Relaxed structures: CdZnO2

In CdZnO2, one Cd atom in 8 (site 4 of 4) was replaced by Ga, In or Sn. All runs used one cell of 32 atoms, in which the atoms and the lattice relaxed.

CdZnO2 (Cm), relaxed in PBEsol (our DFT code):
{"group": "Cm", "cell": {"a": 22.768, "b": 3.369, "c": 5.949, "beta": 104.74}, "sites": [["Cd", "2a", 0.0003, 0.5, 0.1633], ["Cd", "2a", 0.1278, 0, 0.47], ["Cd", "2a", 0.2525, 0.5, 0.4031], ["Cd", "2a", 0.4978, 0.5, 0.667], ["O", "2a", 0.0982, 0, 0.79], ["O", "2a", 0.0993, 0.5, 0.2374], ["O", "2a", 0.2197, 0.5, 0.025], ["O", "2a", 0.226, 0, 0.5828], ["O", "2a", 0.3434, 0, 0.0157], ["O", "2a", 0.3514, 0.5, 0.5182], ["O", "2a", 0.4587, 0, 0.7987], ["O", "2a", 0.4607, 0.5, 0.2961], ["Zn", "2a", 0.1293, 0.5, 0.9565], ["Zn", "2a", 0.2529, 0, 0.9201], ["Zn", "2a", 0.3706, 0, 0.7111], ["Zn", "2a", 0.372, 0.5, 0.2058]]}

CdZnO2 (started in Cm), relaxed in SG4 (VASP):
32
Lattice="0.0006 -6.7684 -0.0003 1.5292 3.3838 -5.7827 11.4232 -1.6931 0.0124" pbc="T T T"
O 9.35 -3.385 -5.681
O 9.35 -0.001 -5.681
O 6.511 -1.693 -5.64
O 6.511 1.691 -5.64
Cd 1.292 -1.692 -4.836
Cd 1.291 1.692 -4.836
Zn 9.71 -5.077 -4.584
Zn 9.71 -1.693 -4.584
O 3.443 -1.693 -4.407
O 3.443 1.691 -4.407
O 11.601 -5.078 -4.06
O 11.6 -1.694 -4.06
Cd 6.684 -5.077 -3.453
Cd 6.684 -1.693 -3.453
Cd 3.733 -3.385 -3.057
Cd 3.732 -0.001 -3.057
O 8.77 -5.077 -2.777
O 8.77 -1.692 -2.776
O 5.81 -3.385 -2.405
O 5.81 -0.001 -2.404
Cd 11.876 -5.076 -1.915
Cd 11.876 -1.692 -1.915
Zn 8.901 -6.769 -1.661
Zn 8.901 -3.385 -1.661
O 2.561 -3.385 -1.21
O 2.561 -0.001 -1.21
O 10.782 -6.769 -1.149
O 10.782 -3.385 -1.149
Zn 5.902 -6.768 -0.457
Zn 5.902 -3.384 -0.457
Zn 3.02 -5.077 -0.251
Zn 3.02 -1.693 -0.251

CdZnO2 (started in Cm), relaxed in HSE06 (our DFT code):
32
Lattice="-0.0008 -6.8098 -0.0001 1.5323 3.405 -5.7748 11.4011 -1.7011 0.0017" pbc="T T T"
O 9.341 -3.404 -5.687
O 9.341 0.001 -5.687
O 6.505 -1.701 -5.614
O 6.506 1.704 -5.614
Cd 12.67 -3.402 -4.836
Cd 12.671 0.003 -4.836
Zn 9.707 -5.106 -4.587
Zn 9.708 -1.702 -4.587
O 3.421 -1.704 -4.389
O 3.421 1.701 -4.389
O 11.604 -5.104 -4.063
O 11.604 -1.699 -4.063
Cd 6.667 -5.106 -3.429
Cd 6.667 -1.701 -3.429
Cd 3.72 -3.407 -3.067
Cd 3.72 -0.002 -3.067
O 8.748 -5.107 -2.786
O 8.749 -1.702 -2.786
O 5.79 -3.403 -2.42
O 5.79 0.002 -2.42
Cd 11.849 -5.106 -1.922
Cd 11.85 -1.701 -1.922
Zn 8.907 -6.809 -1.671
Zn 8.908 -3.404 -1.671
O 10.791 -6.808 -1.166
O 2.562 -3.406 -1.22
O 10.791 -3.403 -1.166
O 2.563 -0.001 -1.22
Zn 5.881 -6.809 -0.467
Zn 5.881 -3.404 -0.466
Zn 3.005 -5.108 -0.242
Zn 3.005 -1.703 -0.242

Ga substituting for Cd (site 4 of 4) in CdZnO2 (Cm), 1 in 8, relaxed in PBEsol (our DFT code):
32
Lattice="0.004 -6.7477 0.0008 1.5253 3.3736 -5.6468 11.413 -1.6937 0.0135" pbc="T T T"
O 9.325 -3.383 -5.572
O 9.324 -0.002 -5.58
O 6.496 1.681 -5.527
O 6.565 -1.69 -5.206
Cd 12.644 -3.365 -4.71
Cd 1.28 1.675 -4.716
Zn 9.718 -5.07 -4.48
Zn 9.676 -1.688 -4.515
O 3.375 -1.687 -4.297
O 3.437 1.682 -4.29
O 11.581 -5.079 -3.966
O 11.522 -1.68 -3.961
Cd 6.638 -5.059 -3.354
Ga 6.702 -1.693 -3.279
Cd 3.734 -3.364 -3
Cd 3.76 -0.015 -3.003
O 8.512 -1.696 -2.8
O 8.711 -5.063 -2.734
O 5.906 -3.188 -2.454
O 5.924 -0.191 -2.45
Cd 0.546 0.01 -1.853
Cd 11.9 -5.076 -1.832
Zn 8.888 -6.739 -1.645
Zn 8.907 -3.393 -1.64
O 10.75 -6.781 -1.18
O 2.611 -3.402 -1.157
O 10.772 -3.355 -1.173
O 2.644 0.024 -1.153
Zn 5.904 -6.784 -0.423
Zn 5.903 -3.345 -0.429
Zn 3.01 -1.694 -0.251
Zn 3.044 -5.057 -0.179

Ga substituting for Cd (site 4 of 4) in CdZnO2 (Cm), 1 in 8, relaxed in SG4 (VASP):
32
Lattice="0.0045 -6.7781 0.0006 1.5344 3.3886 -5.6693 11.4544 -1.7022 0.0059" pbc="T T T"
O 9.362 -3.398 -5.599
O 9.361 -0.004 -5.608
O 6.523 1.686 -5.563
O 6.596 -1.698 -5.226
Cd 12.688 -3.381 -4.735
Cd 1.289 1.682 -4.732
Zn 9.751 -5.095 -4.505
Zn 9.711 -1.697 -4.538
O 3.39 -1.694 -4.32
O 3.459 1.69 -4.308
O 11.622 -5.104 -3.989
O 11.564 -1.687 -3.98
Cd 6.662 -5.082 -3.379
Ga 6.733 -1.702 -3.296
Cd 3.752 -3.376 -3.011
Cd 3.781 -0.017 -3.015
O 8.745 -5.086 -2.751
O 8.542 -1.704 -2.819
O 5.937 -3.197 -2.47
O 5.957 -0.198 -2.465
Cd 0.552 0.011 -1.855
Cd 11.94 -5.101 -1.844
Zn 8.912 -6.77 -1.66
Zn 8.936 -3.408 -1.653
O 10.781 -6.815 -1.193
O 2.621 -3.42 -1.159
O 10.809 -3.369 -1.185
O 2.661 0.027 -1.154
Zn 5.926 -6.815 -0.429
Zn 5.925 -3.362 -0.436
Zn 3.02 -1.703 -0.257
Zn 3.062 -5.079 -0.178

Ga substituting for Cd (site 4 of 4) in CdZnO2 (Cm), 1 in 8, relaxed in r2SCAN (our DFT code):
32
Lattice="0.004 -6.7692 0.0005 1.5318 3.3841 -5.6615 11.4271 -1.6991 0.0042" pbc="T T T"
O 9.34 -3.393 -5.593
O 9.336 -0.003 -5.603
O 6.515 1.686 -5.549
O 6.582 -1.695 -5.212
Cd 12.654 -3.377 -4.73
Cd 1.286 1.68 -4.726
Zn 9.731 -5.088 -4.498
Zn 9.688 -1.693 -4.534
O 3.383 -1.692 -4.314
O 3.457 1.688 -4.302
O 11.595 -5.098 -3.985
O 11.536 -1.683 -3.979
Cd 6.641 -5.075 -3.368
Ga 6.718 -1.699 -3.292
Cd 3.743 -3.372 -3.011
Cd 3.769 -0.018 -3.013
O 8.521 -1.701 -2.817
O 8.721 -5.079 -2.749
O 5.926 -3.188 -2.469
O 5.945 -0.201 -2.464
Cd 0.543 0.01 -1.855
Cd 11.91 -5.093 -1.844
Zn 8.897 -6.759 -1.658
Zn 8.917 -3.405 -1.652
O 10.758 -6.803 -1.192
O 2.621 -3.414 -1.159
O 10.782 -3.366 -1.183
O 2.655 0.025 -1.154
Zn 5.911 -6.808 -0.433
Zn 5.91 -3.353 -0.44
Zn 3.017 -1.7 -0.255
Zn 3.046 -5.073 -0.18

Ga substituting for Cd (site 4 of 4) in CdZnO2 (Cm), 1 in 8, relaxed in HSE06 (our DFT code):
32
Lattice="0.0021 -6.801 0.0023 1.5329 3.4019 -5.6837 11.4278 -1.7039 0.0046" pbc="T T T"
O 9.344 -3.406 -5.614
O 9.342 0.002 -5.623
O 6.519 1.7 -5.548
O 6.579 -1.701 -5.223
Cd 12.655 -3.387 -4.754
Cd 12.701 -0.012 -4.748
Zn 9.693 -1.698 -4.552
Zn 9.739 -5.107 -4.511
O 3.38 -1.704 -4.309
O 3.443 1.696 -4.31
O 11.615 -5.11 -3.999
O 11.554 -1.689 -3.998
Cd 6.643 -5.097 -3.368
Ga 6.714 -1.702 -3.304
Cd 3.743 -3.395 -3.024
Cd 3.764 -0.013 -3.031
O 8.719 -5.101 -2.758
O 8.518 -1.706 -2.827
O 5.927 -3.199 -2.485
O 5.94 -0.2 -2.48
Cd 11.905 -5.109 -1.858
Cd 0.529 0.013 -1.873
Zn 8.905 -6.787 -1.663
Zn 8.923 -3.419 -1.658
O 10.777 -6.825 -1.191
O 2.618 -3.428 -1.172
O 10.798 -3.377 -1.187
O 2.645 0.018 -1.172
Zn 5.909 -6.844 -0.434
Zn 5.908 -3.359 -0.441
Zn 3.024 -5.1 -0.181
Zn 3.009 -1.708 -0.248

In substituting for Cd (site 4 of 4) in CdZnO2 (Cm), 1 in 8, relaxed in PBEsol (our DFT code):
32
Lattice="0.0019 -6.7744 0.0014 1.5301 3.3879 -5.7309 11.4171 -1.6969 0.0077" pbc="T T T"
O 9.344 -3.391 -5.647
O 9.346 -0.001 -5.648
O 6.515 1.692 -5.606
O 6.539 -1.693 -5.485
Cd 1.298 -1.689 -4.787
Cd 12.696 -0.004 -4.791
Zn 9.728 -1.697 -4.579
Zn 9.73 -5.082 -4.545
O 3.436 1.693 -4.374
O 3.459 -1.694 -4.343
O 11.603 -5.08 -4.034
O 11.583 -1.698 -4.033
Cd 6.674 -5.081 -3.428
In 6.657 -1.695 -3.373
Cd 3.68 -3.404 -3.037
Cd 3.688 0.016 -3.04
O 8.744 -5.085 -2.765
O 8.659 -1.696 -2.794
O 5.82 -3.338 -2.419
O 5.824 -0.05 -2.419
Cd 11.886 -5.085 -1.892
Cd 11.912 -1.694 -1.895
Zn 8.923 -6.753 -1.641
Zn 8.92 -3.414 -1.645
O 10.786 -6.788 -1.159
O 2.578 -3.397 -1.178
O 10.785 -3.378 -1.173
O 2.592 0.007 -1.176
Zn 5.908 -6.795 -0.438
Zn 5.91 -3.369 -0.44
Zn 3.015 -1.697 -0.252
Zn 3 -5.079 -0.239

In substituting for Cd (site 4 of 4) in CdZnO2 (Cm), 1 in 8, relaxed in SG4 (VASP):
32
Lattice="0.002 -6.8053 0.0013 1.5377 3.4033 -5.758 11.4526 -1.7046 0.002" pbc="T T T"
O 9.376 -3.406 -5.676
O 9.379 0 -5.678
O 6.538 1.699 -5.644
O 6.565 -1.701 -5.511
Cd 1.307 -1.696 -4.809
Cd 12.739 -0.005 -4.819
Zn 9.759 -5.104 -4.572
Zn 9.755 -1.704 -4.605
O 3.48 -1.702 -4.364
O 3.455 1.7 -4.397
O 11.64 -5.103 -4.059
O 11.618 -1.706 -4.057
Cd 6.696 -5.103 -3.454
In 6.678 -1.703 -3.394
Cd 3.703 0.016 -3.052
Cd 3.694 -3.42 -3.049
O 8.776 -5.107 -2.783
O 8.683 -1.703 -2.814
O 5.847 -3.35 -2.433
O 5.852 -0.054 -2.432
Cd 11.919 -5.109 -1.907
Cd 11.949 -1.701 -1.909
Zn 8.944 -6.784 -1.654
Zn 8.943 -3.428 -1.659
O 10.814 -6.821 -1.169
O 2.586 -3.415 -1.18
O 10.814 -3.392 -1.184
O 2.603 0.007 -1.178
Zn 5.927 -6.826 -0.442
Zn 5.93 -3.385 -0.444
Zn 3.024 -1.707 -0.257
Zn 3.013 -5.103 -0.241

In substituting for Cd (site 4 of 4) in CdZnO2 (Cm), 1 in 8, relaxed in r2SCAN (our DFT code):
32
Lattice="0.0018 -6.7953 0.0013 1.5363 3.3983 -5.7524 11.4243 -1.7019 -0.0025" pbc="T T T"
O 9.354 -3.401 -5.676
O 9.356 -0.001 -5.677
O 6.528 1.697 -5.635
O 6.554 -1.699 -5.505
Cd 1.303 -1.695 -4.807
Cd 12.709 -0.004 -4.821
Zn 9.739 -5.097 -4.571
Zn 9.738 -1.702 -4.606
O 3.476 -1.699 -4.357
O 3.454 1.698 -4.388
O 11.614 -5.095 -4.06
O 11.594 -1.703 -4.059
Cd 6.674 -5.097 -3.449
In 6.663 -1.7 -3.395
Cd 3.685 -3.414 -3.045
Cd 3.693 0.016 -3.047
O 8.752 -5.101 -2.785
O 8.662 -1.701 -2.817
O 5.837 -3.341 -2.433
O 5.841 -0.058 -2.433
Cd 11.885 -5.1 -1.912
Cd 11.913 -1.699 -1.914
Zn 8.926 -6.773 -1.656
Zn 8.923 -3.425 -1.661
O 10.788 -6.809 -1.172
O 2.582 -3.408 -1.178
O 10.787 -3.388 -1.185
O 2.597 0.008 -1.176
Zn 5.91 -6.817 -0.45
Zn 5.913 -3.379 -0.452
Zn 3.016 -1.703 -0.253
Zn 3 -5.095 -0.239

In substituting for Cd (site 4 of 4) in CdZnO2 (Cm), 1 in 8, relaxed in HSE06 (our DFT code):
32
Lattice="0.0014 -6.8295 0.0019 1.5395 3.4161 -5.7603 11.4469 -1.7097 -0.0024" pbc="T T T"
O 9.374 -3.42 -5.683
O 9.376 0 -5.687
O 6.541 1.706 -5.619
O 6.566 -1.704 -5.497
Cd 12.73 -3.409 -4.82
Cd 12.726 -0.002 -4.826
Zn 9.767 -5.123 -4.574
Zn 9.758 -1.71 -4.613
O 3.454 -1.711 -4.359
O 3.446 1.705 -4.38
O 11.653 -5.121 -4.06
O 11.625 -1.705 -4.064
Cd 6.69 -5.12 -3.435
In 6.679 -1.703 -3.394
Cd 3.699 -3.427 -3.061
Cd 3.703 0.008 -3.062
O 8.766 -5.124 -2.787
O 8.671 -1.711 -2.82
O 5.851 -3.348 -2.45
O 5.853 -0.06 -2.447
Cd 11.91 -5.124 -1.912
Cd 11.932 -1.704 -1.918
Zn 8.954 -6.806 -1.659
Zn 8.957 -3.442 -1.662
O 10.827 -6.839 -1.178
O 2.591 -3.426 -1.197
O 10.831 -3.405 -1.185
O 2.599 0.003 -1.193
Zn 5.917 -6.855 -0.451
Zn 5.92 -3.389 -0.454
Zn 2.991 -5.124 -0.238
Zn 3.013 -1.713 -0.247

Sn substituting for Cd (site 4 of 4) in CdZnO2 (Cm), 1 in 8, relaxed in PBEsol (our DFT code):
32
Lattice="0.0008 -6.7503 0.0001 1.5123 3.375 -5.7683 11.4049 -1.689 0.0406" pbc="T T T"
O 6.48 -1.689 -5.694
O 9.323 -3.378 -5.63
O 9.316 0.001 -5.632
O 6.481 1.687 -5.611
Cd 12.652 -3.374 -4.788
Cd 1.289 1.684 -4.813
Zn 9.699 -1.685 -4.565
Zn 9.697 -5.067 -4.523
O 3.393 -1.686 -4.406
O 3.44 1.686 -4.372
O 11.572 -5.073 -4.013
O 11.549 -1.681 -4.01
Sn 6.68 -1.689 -3.46
Cd 6.655 -5.061 -3.433
Cd 3.715 -3.361 -3.057
Cd 3.727 -0.014 -3.056
O 8.722 -5.061 -2.732
O 8.635 -1.691 -2.735
O 5.856 -3.277 -2.412
O 5.866 -0.098 -2.409
Cd 11.86 -5.061 -1.875
Cd 11.875 -1.694 -1.874
Zn 8.893 -6.717 -1.598
Zn 8.898 -3.41 -1.59
O 2.559 -3.367 -1.219
O 2.567 -0.009 -1.219
O 10.76 -6.76 -1.132
O 10.763 -3.37 -1.11
Zn 5.903 -6.775 -0.42
Zn 5.897 -3.352 -0.423
Zn 2.976 -5.062 -0.265
Zn 3.006 -1.689 -0.245

Sn substituting for Cd (site 4 of 4) in CdZnO2 (Cm), 1 in 8, relaxed in SG4 (VASP):
32
Lattice="0.0008 -6.7813 -0.0003 1.5211 3.3902 -5.7924 11.4403 -1.6967 0.0327" pbc="T T T"
O 9.358 -3.395 -5.658
O 6.511 -1.697 -5.71
O 9.351 0.003 -5.661
O 6.504 1.694 -5.647
Cd 12.692 -3.388 -4.818
Cd 1.298 1.69 -4.832
Zn 9.725 -1.693 -4.593
Zn 9.729 -5.091 -4.549
O 3.409 -1.694 -4.428
O 3.461 1.693 -4.391
O 11.611 -5.098 -4.037
O 11.582 -1.689 -4.035
Cd 6.676 -5.083 -3.459
Sn 6.695 -1.697 -3.482
Cd 3.732 -3.375 -3.069
Cd 3.748 -0.016 -3.068
O 8.754 -5.083 -2.751
O 8.651 -1.699 -2.763
O 5.888 -3.287 -2.423
O 5.901 -0.103 -2.419
Cd 11.893 -5.086 -1.888
Cd 11.917 -1.701 -1.889
Zn 8.912 -6.748 -1.616
Zn 8.919 -3.425 -1.607
O 2.569 -3.385 -1.221
O 2.582 -0.007 -1.221
O 10.786 -6.795 -1.148
O 10.791 -3.383 -1.124
Zn 5.923 -6.808 -0.421
Zn 5.918 -3.365 -0.425
Zn 2.99 -5.084 -0.264
Zn 3.014 -1.699 -0.25
